Relaxed structures: GeSiO4

Shear strain was applied to GeSiO4 between [001] and [010]. The strain is the decrease of the right angle between them, in hundredths of a radian. Indices refer to the conventional cell of the ordered crystal (Cmmm). On the tetragonal axes of the simpler crystal in which Si and Ge aren't told apart, [001] is of the type <001> and [010] is of the type <110>. Only the atoms relaxed in the strained cells.

GeSiO4 (Cmmm), relaxed in PBE (VASP):
{"group": "Cmmm", "cell": {"a": 6.126, "b": 6.202, "c": 2.801}, "sites": [["Ge", "2a", 0, 0, 0], ["O", "4h", 0.2028, 0, 0.5], ["O", "4i", 0, 0.3153, 0], ["Si", "2c", 0, 0.5, 0.5]]}

GeSiO4 (Cmmm), +1.5% shear strain between [001] and [010], relaxed in PBE (VASP):
{"group": "C2/m", "cell": {"a": 6.202, "b": 6.126, "c": 2.801, "beta": 90.86}, "sites": [["Ge", "2a", 0, 0, 0], ["O", "4h", 0, 0.2028, 0.5], ["O", "4i", 0.1847, 0.5, 0.0012], ["Si", "2d", 0, 0.5, 0.5]]}

GeSiO4 (Cmmm), +1.5% shear strain between [001] and [010], relaxed in LDA (our DFT code):
{"group": "C2/m", "cell": {"a": 6.067, "b": 6.004, "c": 2.763, "beta": 90.86}, "sites": [["Ge", "2a", 0, 0, 0], ["O", "4h", 0, 0.2035, 0.5], ["O", "4i", 0.1863, 0.5, 0.0015], ["Si", "2d", 0, 0.5, 0.5]]}

GeSiO4 (Cmmm), +1.5% shear strain between [001] and [010], relaxed in r2SCAN (our DFT code):
{"group": "C2/m", "cell": {"a": 6.111, "b": 6.045, "c": 2.77, "beta": 90.86}, "sites": [["Ge", "2a", 0, 0, 0], ["O", "4h", 0, 0.2031, 0.5], ["O", "4i", 0.1862, 0.5, 0.0012], ["Si", "2d", 0, 0.5, 0.5]]}

GeSiO4 (Cmmm), +3% shear strain between [001] and [010], relaxed in PBE (VASP):
{"group": "C2/m", "cell": {"a": 6.202, "b": 6.126, "c": 2.801, "beta": 91.72}, "sites": [["Ge", "2a", 0, 0, 0], ["O", "4h", 0, 0.2029, 0.5], ["O", "4i", 0.1848, 0.5, 0.0023], ["Si", "2d", 0, 0.5, 0.5]]}

GeSiO4 (Cmmm), +3% shear strain between [001] and [010], relaxed in LDA (our DFT code):
{"group": "C2/m", "cell": {"a": 6.068, "b": 6.004, "c": 2.764, "beta": 91.72}, "sites": [["Ge", "2a", 0, 0, 0], ["O", "4h", 0, 0.2036, 0.5], ["O", "4i", 0.1864, 0.5, 0.003], ["Si", "2d", 0, 0.5, 0.5]]}

GeSiO4 (Cmmm), +3% shear strain between [001] and [010], relaxed in r2SCAN (our DFT code):
{"group": "C2/m", "cell": {"a": 6.111, "b": 6.045, "c": 2.771, "beta": 91.72}, "sites": [["Ge", "2a", 0, 0, 0], ["O", "4h", 0, 0.2031, 0.5], ["O", "4i", 0.1863, 0.5, 0.0023], ["Si", "2d", 0, 0.5, 0.5]]}

GeSiO4 (Cmmm), +4.5% shear strain between [001] and [010], relaxed in PBE (VASP):
{"group": "C2/m", "cell": {"a": 6.203, "b": 6.126, "c": 2.802, "beta": 92.58}, "sites": [["Ge", "2a", 0, 0, 0], ["O", "4h", 0, 0.2029, 0.5], ["O", "4i", 0.1849, 0.5, 0.0035], ["Si", "2d", 0, 0.5, 0.5]]}

GeSiO4 (Cmmm), +4.5% shear strain between [001] and [010], relaxed in LDA (our DFT code):
{"group": "C2/m", "cell": {"a": 6.069, "b": 6.004, "c": 2.764, "beta": 92.58}, "sites": [["Ge", "2a", 0, 0, 0], ["O", "4h", 0, 0.2036, 0.5], ["O", "4i", 0.1865, 0.5, 0.0045], ["Si", "2d", 0, 0.5, 0.5]]}

GeSiO4 (Cmmm), +4.5% shear strain between [001] and [010], relaxed in r2SCAN (our DFT code):
{"group": "C2/m", "cell": {"a": 6.112, "b": 6.045, "c": 2.771, "beta": 92.58}, "sites": [["Ge", "2a", 0, 0, 0], ["O", "4h", 0, 0.2031, 0.5], ["O", "4i", 0.1863, 0.5, 0.0035], ["Si", "2d", 0, 0.5, 0.5]]}
